Pd4Au5 (I4/mmm)

The starting structure is a calculated one from the Alexandria database (agm003292364).

Our DFT code relaxed the cell in r2SCAN, with our DFT code's soft PAW datasets, plane waves to 500 eV, Gaussian smearing of 0.1 eV. That geometry also served for the hybrid HSE06 (our DFT code). A copy was also relaxed with PBEsol (our DFT code) and the machine-learned potential SevenNet-l3i5.

Computing times, on virtual CPUs of a shared AMD EPYC server
Method | k-points | One run
r2SCAN (our DFT code) | 8×8×8 | 1.8 min on 1 CPU
r2SCAN (VASP) | 8×8×8 | not given
PBEsol (our DFT code) | 8×8×8 | 63 s on 1 CPU
HSE06 (our DFT code) | 8×8×8 | 47 s on 16 CPUs
HSE03 (our DFT code) | 8×8×8 | 42 s on 16 CPUs
SevenNet-l3i5 | n/a | under 1 s on 1 CPU
One run is the wall time to compute the 9-atom cell from scratch, at fixed geometry with those k-points, plus any analysis of its bands, orbitals and charges, which differs between methods.

HSE06 tends to make a metal's bands too wide and its moments too large, so a GGA is often nearer to measurement. The density of states is a broadened average over interpolated bands, and can be 20% or more from the value at the Fermi level itself.

The crystal is tetragonal (I4/mmm). Its primitive cell in extended XYZ format, in Å:
9
Lattice="-4.2923 4.2923 1.9924 4.2923 -4.2923 1.9924 4.2923 4.2923 -1.9924" pbc="T T T"
Pd 2.861 2.861 0
Pd 1.432 1.432 1.992
Pd 1.432 -1.432 1.992
Pd -1.432 1.432 1.992
Au 0 0 0
Au 2.83 0 0
Au 5.755 0 0
Au 0 2.83 0
Au 0 5.755 0

Property | r2SCAN | HSE06 | PBEsol | SevenNet-l3i5
Formation energy (eV/atom) | −0.103 | n/a | −0.083 | −0.091
Volume per atom (Å³) | 16.31 | n/a | 15.85 | 16.82
Bulk modulus (GPa) | n/a | n/a | 189 | 148
Density of states at E_F (states/eV per atom) | 0.47 | 0.27 | 0.55 | n/a
Highest phonon at Γ (cm⁻¹) | n/a | n/a | 177 | 144

It has no band gap in r2SCAN, and the states at the Fermi level are mainly Pd d. It has none in HSE06 or HSE03 either.

At 0 K, PBEsol finds no imaginary vibration at the zone centre.